Relaxed structures: NiTiO2Br2

In a sheet of NiTiO2Br2, every Ni atom was replaced by Mn or Co. Each began in the structure of NiTiO2Br2, and the atoms and the in-plane lattice relaxed within its symmetry.

A sheet of NiTiO2Br2, spin-polarized, relaxed in PBEsol (Quantum ESPRESSO):
6
Lattice="3.3487 0 0 0 3.8314 0 0 0 18.347" pbc="T T F"
Br 0 1.916 6.534
Ti 1.674 1.916 8.505
O 1.674 0 8.65
O 0 1.916 9.494
Ni 0 0 10.112
Br 1.674 0 11.798

A sheet of MnTiO2Br2, spin-polarized, unstable to distortion according to a learned potential, relaxed in PBEsol (Quantum ESPRESSO):
6
Lattice="3.4134 0 0 0 3.7671 0 0 0 18.3852" pbc="T T F"
Br 0 1.884 6.425
Ti 1.707 1.884 8.375
O 1.707 0 8.675
O 0 1.884 9.368
Mn 0 0 10.29
Br 1.707 0 12.085

A sheet of CoTiO2Br2, spin-polarized, relaxed in PBEsol (Quantum ESPRESSO):
6
Lattice="3.394 0 0 0 3.756 0 0 0 18.3653" pbc="T T F"
Br 0 1.878 6.492
Ti 1.697 1.878 8.454
O 1.697 0 8.676
O 0 1.878 9.437
Co 0 0 10.223
Br 1.697 0 11.875
